Computed properties of NbW2Mo (Cmmm)

The starting structure is that of W (Im-3m), with 1/4 of the W replaced by Nb and 1/4 of the W replaced by Mo in one ordered arrangement.

Structure relaxed by PBEsol in a DFT program. Relaxed separately: the machine-learned potential PET-MAD-S 1.6.

Computing times, on virtual CPUs of a shared Intel Xeon (Granite Rapids) server
Method | k-points | One run
PBEsol | 15×15×5 | 2 min on 1 CPU
r2SCAN+D3(BJ)-ATM | 15×15×5 | 71 s on 1 CPU
PET-MAD-S 1.6 | n/a | under 1 s on 1 CPU
One run is the wall time to compute the 4-atom cell from scratch, at fixed geometry with those k-points, plus any analysis of its bands, orbitals and charges, which differs between methods.

The density of states is a broadened average over interpolated bands, and can be 20% or more from the value at the Fermi level itself. The Fermi velocity is from interpolated bands, which at times puts it 10 to 20% too low.

Formation energy (eV/atom): PBEsol gives −0.051, PET-MAD-S 1.6 gives −0.023
Volume per atom (Å³): PBEsol gives 15.97, PET-MAD-S 1.6 gives 16.39
Bulk modulus (GPa): PBEsol gives 276, PET-MAD-S 1.6 gives 193
Density of states at E_F (states/eV per atom): PBEsol gives 0.45
Shear modulus (GPa): PBEsol gives 124, PET-MAD-S 1.6 gives 92
Debye temperature from elasticity (K): PBEsol gives 387, PET-MAD-S 1.6 gives 335
Highest phonon at Γ (cm⁻¹): PBEsol gives 243, PET-MAD-S 1.6 gives 213
Mean Fermi velocity (10⁵ m/s): PBEsol gives 7.1

It has no band gap in PBEsol, and the states at the Fermi level are mainly W d and Mo d.

At 0 K, PBEsol finds no imaginary vibration at the zone centre.

data_NbW2Mo
_symmetry_space_group_name_H-M 'Cmmm'
_symmetry_Int_Tables_number 65
_cell_length_a 3.166
_cell_length_b 4.483
_cell_length_c 9.005
_cell_angle_alpha 90
_cell_angle_beta 90
_cell_angle_gamma 90
loop_
_atom_site_label
_atom_site_fract_x
_atom_site_fract_y
_atom_site_fract_z
Nb1 0 0.5 0.5
Mo1 0 0.5 0
W1 0 0 0.2436